Relaxed structures: CoNiCu

In CoNiCu, every Cu atom was replaced by Al or Ru. Each began in the structure of CoNiCu, and the atoms and the lattice relaxed within its symmetry.

CoNiRu (Imm2), held on the lattice of CoNiCu, relaxed in PBEsol (VASP):
{"group": "Imm2", "cell": {"a": 2.462, "b": 3.517, "c": 7.411}, "sites": [["Co", "2a", 0, 0, 0.9995], ["Ni", "2a", 0, 0, 0.6657], ["Ru", "2a", 0, 0, 0.3348]]}
